Hexagonal Co6InGe6 from first principles

The starting structure is that of MgFe6Ge6 (P6/mmm), with Fe replaced by Co, and Mg replaced by In.

Method
VASP relaxed the atoms and the lattice in PBE, with PBE PAW potentials (Co, Ge_d, In_d), a 520 eV cutoff, Gaussian smearing of 0.1 eV and 6×6×4 k-points along the computed cell's own vectors. The spins are collinear and spin–orbit coupling is left out, so no moment has an orbital part. An atom's moment is the part within a sphere round it, so the atoms' moments needn't add up to the cell's.

Computing times, on virtual CPUs of a shared Intel Xeon server
Method | k-points | Work | Runs | Total CPU time
PBE (VASP) | 6×6×4 | 1 cell of 13 atoms, relaxed | 5 | 4.7 h
A total includes any relaxation, mostly from another method's geometry, and further runs for band edges, spin states, other properties or references, whose cells and meshes can differ.

A machine-learned potential finds that the relaxed structure, once disturbed, distorts and gains about 23 meV per atom or more. The PBE formation energy is against the pure elements, each relaxed by the same method, and has no fitted corrections. In a test on known compounds, such values lay typically 0.05 eV per atom from measured enthalpies, and over 0.18 in one case of ten. It doesn't show whether the crystal is stable against other compounds.

Structure
The crystal is hexagonal (P6/mmm). Its 13-atom cell in POSCAR format:
Co6InGe6
1.0
5.1147 0 0
-2.5574 4.4295 0
0 0 7.8262
Co Ge In
6 6 1
Direct
0 0.5 0.2538
0.5 0 0.2538
0.5 0.5 0.2538
0 0.5 0.7462
0.5 0 0.7462
0.5 0.5 0.7462
0 0 0.3384
0 0 0.6616
0.6667 0.3333 0
0.3333 0.6667 0
0.6667 0.3333 0.5
0.3333 0.6667 0.5
0 0 0

Spin moments in μB, in the same order of atoms:
PBE: 0.00 0.00 0.00 0.00 0.00 0.00 0.00 0.00 0.00 0.00 0.00 0.00 0.00

Results
Property | Method and value
Net spin moment of the 13-atom cell | PBE gives 0.00 μB
Formation energy | PBE gives −0.086 eV/atom
Volume | PBE gives 13.64 Å³ per atom

In PBE the state given has no atom with a moment of 0.1 μB or more, and no gap or one of under 0.1 eV. Its spins started with sizes of 2.5 μB on Co. The crystal was first relaxed from a start with parallel spins, and two other patterns of signs were then tried at that geometry. Both ended with much the same moments as the first. An order that wasn't tried may lie lower. The relaxation kept the symmetry of the atoms and their starting spins. Any distortions of under 0.02 Å were then averaged out.